Relaxed structures: InVCGe

Sheets with different numbers of (0001) layers were taken from layered InVCGe, stacked as in the bulk. Indices refer to the conventional cell of the ordered crystal (R3m). Each sheet stands free in vacuum, and its atoms and in-plane lattice relaxed.

InVCGe (R3m), relaxed in rev-vdW-DF2 (VASP):
{"group": "R3m", "cell": {"a": 2.977, "c": 24.524}, "sites": [["C", "3a", 0, 0, 0.4467], ["Ge", "3a", 0, 0, 0.0553], ["In", "3a", 0, 0, 0.5894], ["V", "3a", 0, 0, 0.1587]]}

A sheet of InVCGe (R3m), 1 layer, relaxed in rev-vdW-DF2 (VASP):
4
Lattice="2.9689 0 0 -1.4845 2.5712 0 0 0 17.8679" pbc="T T F"
Ge 0 0 6.448
C 1.484 0.857 7.903
V 0 0 8.998
In 1.484 0.857 11.422

A sheet of InVCGe (R3m), 2 layers, relaxed in rev-vdW-DF2 (VASP):
8
Lattice="2.9735 0 0 -1.4868 2.5752 0 0 0 25.7978" pbc="T T F"
Ge 0 0 6.308
C 1.487 0.858 7.746
V 0 0 8.851
In 1.487 0.858 11.249
Ge 0 1.717 14.543
C 0 0 15.981
V 0 1.717 17.083
In 0 0 19.5

A sheet of InVCGe (R3m), 3 layers, relaxed in rev-vdW-DF2 (VASP):
12
Lattice="2.975 0 0 -1.4875 2.5764 0 0 0 33.7277" pbc="T T F"
Ge 0 0 6.19
C 1.487 0.859 7.622
V 0 0 8.731
In 1.487 0.859 11.125
Ge 0 1.718 14.395
C 0 0 15.822
V 0 1.718 16.934
In 0 0 19.326
Ge 1.487 0.859 22.597
C 0 1.718 24.036
V 1.487 0.859 25.138
In 0 1.718 27.555

A sheet of InVCGe (R3m), 4 layers, relaxed in rev-vdW-DF2 (VASP):
16
Lattice="2.9756 0 0 -1.4878 2.5769 0 0 0 41.6576" pbc="T T F"
Ge 0 0 6.043
C 1.488 0.859 7.475
V 0 0 8.584
In 1.488 0.859 10.977
Ge 0 1.718 14.262
C 0 0 15.687
V 0 1.718 16.8
In 0 0 19.191
Ge 1.488 0.859 22.458
C 0 1.718 23.886
V 1.488 0.859 24.997
In 0 1.718 27.39
Ge 0 0 30.678
C 1.488 0.859 32.118
V 0 0 33.218
In 1.488 0.859 35.635
